Monoclinic Ru2Co3 from first principles

The starting structure is that of Co (Fm-3m), with 2/5 of the Co replaced by Ru in one ordered arrangement.

The geometry is from r2SCAN (our DFT code, 500 eV cutoff) under symmetry constraints. Single-point runs followed with the hybrid HSE06 (our DFT code). Values from PBEsol (our DFT code) follow a separate relaxation.

Computing times, on virtual CPUs of a shared AMD EPYC server
Method | k-points | One run
r2SCAN (our DFT code) | 15×15×15 | 5.7 min on 6 CPUs
r2SCAN (VASP) | 15×15×15 | not given
PBEsol (our DFT code) | 15×15×15 | 90 s on 4 CPUs
mBEEF (VASP) | 15×15×15 | not given
r2SCAN+rVV10 (our DFT code) | 15×15×15 | 1.7 min on 4 CPUs
HSE06 (our DFT code) | 14×14×14 | 2.7 min on 16 CPUs
PBEsol+DMFT (w2dynamics) | 14×14×14 | not given
One run is the wall time to compute the 5-atom cell from scratch, at fixed geometry with those k-points, plus any analysis of its bands, orbitals and charges, which differs between methods. DMFT's k-points and times are for primitive cells, which can have fewer atoms, and one run covers its bands and all the iterations of its loop.

r2SCAN tends to overstate a metal's moments. HSE06 tends to make a metal's bands too wide and its moments too large, so a GGA is often nearer to measurement. The density of states is a broadened average over interpolated bands, and can be 20% or more from the value at the Fermi level itself. Bulk Ru2Co3 was computed with parallel spins. At its relaxed geometry under PBEsol, one antiparallel start ends within 15 meV per magnetic atom, so the true order is left open. That test may not hold for r2SCAN, which finds much larger moments.

data_Ru2Co3
_symmetry_space_group_name_H-M 'C2/m'
_symmetry_Int_Tables_number 12
_cell_length_a 8.616
_cell_length_b 2.633
_cell_length_c 6.332
_cell_angle_alpha 90
_cell_angle_beta 120.89
_cell_angle_gamma 90
loop_
_atom_site_label
_atom_site_fract_x
_atom_site_fract_y
_atom_site_fract_z
Co1 0.1023 0 0.3944
Co2 0 0.5 0
Ru1 0.3034 0 0.2048

At 0 K, PBEsol finds no imaginary vibration at the zone centre. In r2SCAN it is unstable against its elements.

Property | r2SCAN | HSE06 | PBEsol
Formation energy (eV/atom) | 0.185 | n/a | 0.147
Spin moment per atom (μB) | 1.51 | 1.69 | 0.27
Volume per atom (Å³) | 12.33 | n/a | 11.41
Density of states at E_F (states/eV per atom) | 0.94 | 0.45 | 1.41
Highest phonon at Γ (cm⁻¹) | n/a | n/a | 262

It has no band gap in r2SCAN, and the states at the Fermi level are mainly Co d and Ru d. It has none in HSE06 either. The machine-learned potential SevenNet-l3i5 has no result, as it relaxes the parent to another structure. Dynamical mean-field theory (PBEsol+DMFT in w2dynamics; U = 7.3 eV and J = 0.88 eV on Co d; U = 4.7 eV and J = 0.62 eV on Ru d) describes the paramagnet at 600 K. Such results depend on U and J. The paramagnet is a Fermi liquid. It has a mass enhancement of 1.8 and no large unscreened d moment.